Relaxed structures: NaAlPH

Hydrostatic pressure was applied to NaAlPH. The atoms and the lattice relaxed at each pressure.

NaAlPH (P63mc), relaxed in LDA (CP2K):
{"group": "P6_3mc", "cell": {"a": 3.814, "c": 10.51}, "sites": [["Al", "2a", 0, 0, 0.2371], ["H", "2a", 0, 0, 0.0805], ["Na", "2b", "1/3", "2/3", 0.0008], ["P", "2b", "1/3", "2/3", 0.3122]]}

NaAlPH (P63mc), at 2.5 GPa, relaxed in r2SCAN (our DFT code):
{"group": "P6_3mc", "cell": {"a": 3.821, "c": 10.362}, "sites": [["Al", "2a", 0, 0, 0.2375], ["H", "2a", 0, 0, 0.0784], ["Na", "2b", "1/3", "2/3", 0.0026], ["P", "2b", "1/3", "2/3", 0.3122]]}

NaAlPH (P63mc), at 2.5 GPa, relaxed in PBEsol (our DFT code):
{"group": "P6_3mc", "cell": {"a": 3.811, "c": 10.299}, "sites": [["Al", "2a", 0, 0, 0.2373], ["H", "2a", 0, 0, 0.0758], ["Na", "2b", "1/3", "2/3", 0.0034], ["P", "2b", "1/3", "2/3", 0.314]]}

NaAlPH (P63mc), at 2.5 GPa, relaxed in LDA (CP2K):
{"group": "P6_3mc", "cell": {"a": 3.776, "c": 10.122}, "sites": [["Al", "2a", 0, 0, 0.2366], ["H", "2a", 0, 0, 0.0752], ["Na", "2b", "1/3", "2/3", 0.0038], ["P", "2b", "1/3", "2/3", 0.315]]}

NaAlPH (P63mc), at 5 GPa, relaxed in r2SCAN (our DFT code):
{"group": "P6_3mc", "cell": {"a": 3.79, "c": 10.059}, "sites": [["Al", "2a", 0, 0, 0.2374], ["H", "2a", 0, 0, 0.0746], ["Na", "2b", "1/3", "2/3", 0.0042], ["P", "2b", "1/3", "2/3", 0.3144]]}

NaAlPH (P63mc), at 5 GPa, relaxed in PBEsol (our DFT code):
{"group": "P6_3mc", "cell": {"a": 3.781, "c": 9.972}, "sites": [["Al", "2a", 0, 0, 0.2372], ["H", "2a", 0, 0, 0.0715], ["Na", "2b", "1/3", "2/3", 0.0053], ["P", "2b", "1/3", "2/3", 0.3166]]}

NaAlPH (P63mc), at 5 GPa, relaxed in LDA (CP2K):
{"group": "P6_3mc", "cell": {"a": 3.746, "c": 9.818}, "sites": [["Al", "2a", 0, 0, 0.2364], ["H", "2a", 0, 0, 0.0712], ["Na", "2b", "1/3", "2/3", 0.0056], ["P", "2b", "1/3", "2/3", 0.3174]]}

NaAlPH (P63mc), at 7.5 GPa, relaxed in r2SCAN (our DFT code):
{"group": "P6_3mc", "cell": {"a": 3.762, "c": 9.813}, "sites": [["Al", "2a", 0, 0, 0.2373], ["H", "2a", 0, 0, 0.0714], ["Na", "2b", "1/3", "2/3", 0.0055], ["P", "2b", "1/3", "2/3", 0.3164]]}

NaAlPH (P63mc), at 7.5 GPa, relaxed in PBEsol (our DFT code):
{"group": "P6_3mc", "cell": {"a": 3.755, "c": 9.707}, "sites": [["Al", "2a", 0, 0, 0.2371], ["H", "2a", 0, 0, 0.0679], ["Na", "2b", "1/3", "2/3", 0.0068], ["P", "2b", "1/3", "2/3", 0.3188]]}

NaAlPH (P63mc), at 7.5 GPa, relaxed in LDA (CP2K):
{"group": "P6_3mc", "cell": {"a": 3.719, "c": 9.569}, "sites": [["Al", "2a", 0, 0, 0.2362], ["H", "2a", 0, 0, 0.0676], ["Na", "2b", "1/3", "2/3", 0.0071], ["P", "2b", "1/3", "2/3", 0.3197]]}

NaAlPH (P63mc), at 10 GPa, relaxed in r2SCAN (our DFT code):
{"group": "P6_3mc", "cell": {"a": 3.738, "c": 9.605}, "sites": [["Al", "2a", 0, 0, 0.2372], ["H", "2a", 0, 0, 0.0686], ["Na", "2b", "1/3", "2/3", 0.0065], ["P", "2b", "1/3", "2/3", 0.3183]]}

NaAlPH (P63mc), at 10 GPa, relaxed in PBEsol (our DFT code):
{"group": "P6_3mc", "cell": {"a": 3.731, "c": 9.488}, "sites": [["Al", "2a", 0, 0, 0.2371], ["H", "2a", 0, 0, 0.0647], ["Na", "2b", "1/3", "2/3", 0.0079], ["P", "2b", "1/3", "2/3", 0.3209]]}

NaAlPH (P63mc), at 10 GPa, relaxed in LDA (CP2K):
{"group": "P6_3mc", "cell": {"a": 3.694, "c": 9.355}, "sites": [["Al", "2a", 0, 0, 0.2358], ["H", "2a", 0, 0, 0.0643], ["Na", "2b", "1/3", "2/3", 0.0088], ["P", "2b", "1/3", "2/3", 0.3217]]}
